Relaxed structures: Pb4SSeTe2

One point defect at a time was put into Pb4SSeTe2: Pb vacancy (next to 1 S, 2 Se and 3 Te); Pb vacancy (next to 2 S, 1 Se and 3 Te). The perfect cell has 32 atoms. Its lattice was held, and the atoms relaxed.

Pb4SSeTe2 (P2/m), relaxed in r2SCAN (VASP):
{"group": "P2/m", "cell": {"a": 7.713, "b": 4.46, "c": 7.725, "beta": 109.55}, "sites": [["Pb", "2m", 0.2697, 0, 0.7517], ["Pb", "2n", 0.2718, 0.5, 0.2614], ["S", "1g", 0.5, 0, 0.5], ["Se", "1e", 0.5, 0.5, 0], ["Te", "1a", 0, 0, 0], ["Te", "1f", 0, 0.5, 0.5]]}

A neutral Pb vacancy (next to 1 S, 2 Se and 3 Te) in Pb4SSeTe2 (P2/m), 32-atom cell, relaxed in r2SCAN (VASP):
31
Lattice="0 -8.9208 0 5.1483 -4.4604 7.2659 -10.3025 0 7.2743" pbc="T T T"
Te -0.003 -8.921 0.048
Te 0.004 -4.46 0.043
Pb -2.542 -4.46 1.926
Pb 1.314 -6.782 2.045
Pb 1.314 -2.139 2.045
Se -1.372 -6.547 3.625
Se -1.372 -2.374 3.625
S -5.157 -8.921 3.714
S -5.166 -4.46 3.685
S 2.498 -4.46 3.697
Pb 0.048 -4.46 5.246
Pb -3.86 -6.724 5.259
Pb -3.86 -2.196 5.259
Te 1.235 -11.157 7.269
Te -2.509 -8.921 7.251
Te -6.474 -6.68 7.326
Te 1.235 -6.685 7.269
Te -2.614 -4.46 7.338
Te -6.474 -2.241 7.326
Pb 2.502 -4.46 9.053
Pb -1.263 -11.11 9.17
Pb -5.097 -8.921 9.177
Pb -1.263 -6.731 9.17
Pb -5.166 -4.46 9.232
S -7.558 -8.921 10.861
Se -3.876 -11.158 10.963
Se -3.876 -6.684 10.963
Pb -6.51 -11.065 12.545
Pb -6.51 -6.777 12.545
Pb -2.486 -8.921 12.564
Pb -2.489 -4.46 12.562

A neutral Pb vacancy (next to 1 S, 2 Se and 3 Te) in Pb4SSeTe2 (P2/m), 32-atom cell, relaxed in PBEsol (VASP):
31
Lattice="0 -8.8016 0 5.0784 -4.4008 7.168 -10.1678 0 7.18" pbc="T T T"
Te 0.019 -4.401 0.028
Pb -2.554 -4.401 1.927
Pb 1.294 -6.683 2.043
Pb 1.294 -2.119 2.043
S -5.073 -8.802 3.604
Se -1.339 -6.492 3.564
S -5.078 -4.401 3.6
S 2.512 -4.401 3.607
Se -1.339 -2.309 3.564
Pb -3.801 -6.637 5.228
Pb 0.009 -4.401 5.214
Pb -3.801 -2.165 5.228
Te 1.209 -10.993 7.142
Te -2.454 -8.802 7.139
Te 1.209 -6.61 7.142
Te -10.156 -8.802 7.193
Te -6.381 -6.589 7.204
Te -2.564 -4.401 7.203
Te -6.381 -2.212 7.204
Pb 2.439 -4.401 8.962
Pb -1.233 -10.977 9.105
Pb -5.029 -8.802 9.054
Pb -1.233 -6.626 9.105
Pb -5.15 -4.401 9.144
S -7.469 -8.802 10.7
Se -3.821 -11.009 10.793
Se -3.821 -6.594 10.793
Pb -6.433 -10.932 12.404
Pb -2.496 -8.802 12.409
Pb -6.433 -6.671 12.404
Pb -2.493 -4.401 12.417

A neutral Pb vacancy (next to 2 S, 1 Se and 3 Te) in Pb4SSeTe2 (P2/m), 32-atom cell, relaxed in r2SCAN (VASP):
31
Lattice="0 -8.9208 0 5.1483 -4.4604 7.2659 -10.3025 0 7.2743" pbc="T T T"
Pb -2.66 -8.876 1.982
Pb -2.66 -4.505 1.982
Pb 1.439 -2.23 2.098
Se -1.426 -6.691 3.608
Se -1.282 -2.23 3.555
Pb -0.025 -8.851 5.255
Pb -0.025 -4.53 5.255
Pb -3.836 -2.23 5.329
Pb -3.939 -6.691 5.387
Te 1.26 -11.151 7.17
Te -2.555 -8.931 7.196
Te 1.28 -6.691 7.191
Te -2.555 -4.45 7.196
Te -6.426 -2.23 7.216
Te -6.571 -6.691 7.322
Pb -1.235 -11.151 9.286
Pb -5.273 -8.894 9.266
Pb -1.229 -6.691 9.282
Pb -5.273 -4.488 9.266
S -0.004 -8.916 10.795
Se -3.845 -6.691 10.849
S -0.004 -4.465 10.795
Se -3.872 -11.151 10.862
S -7.573 -9.232 10.971
S -7.573 -4.15 10.971
Pb -2.59 -8.95 12.639
Pb -2.59 -4.431 12.639
Pb -6.436 -11.151 12.661
Pb -6.365 -6.691 12.721
Te -5.127 -8.882 14.497
Te -5.127 -4.499 14.497

A neutral Pb vacancy (next to 2 S, 1 Se and 3 Te) in Pb4SSeTe2 (P2/m), 32-atom cell, relaxed in PBEsol (VASP):
31
Lattice="0 -8.8016 0 5.0784 -4.4008 7.168 -10.1678 0 7.18" pbc="T T T"
Pb -2.561 -8.763 1.916
Pb -2.561 -4.439 1.916
Pb 1.389 -2.2 2.037
Se -1.375 -6.601 3.576
Se -1.274 -2.2 3.551
Pb 0.045 -8.744 5.146
Pb 0.045 -4.459 5.146
Pb -3.831 -2.2 5.205
Pb -3.912 -6.601 5.274
Te 1.231 -11.002 7.113
Te -2.538 -8.812 7.143
Te 1.25 -6.601 7.132
Te -2.538 -4.39 7.143
Te -6.357 -2.2 7.149
Te -6.511 -6.601 7.229
Te -10.14 -4.364 7.19
Te -10.14 -0.037 7.19
Pb -1.24 -11.002 9.13
Pb -5.186 -8.765 9.106
Pb -1.245 -6.601 9.115
Pb -5.186 -4.437 9.106
Se -3.842 -11.002 10.731
S -0.028 -8.788 10.721
Se -3.819 -6.601 10.734
S -0.028 -4.414 10.721
S -7.529 -9.058 10.848
S -7.529 -4.144 10.848
Pb -2.517 -8.823 12.417
Pb -2.517 -4.379 12.417
Pb -6.341 -11.002 12.475
Pb -6.286 -6.601 12.545
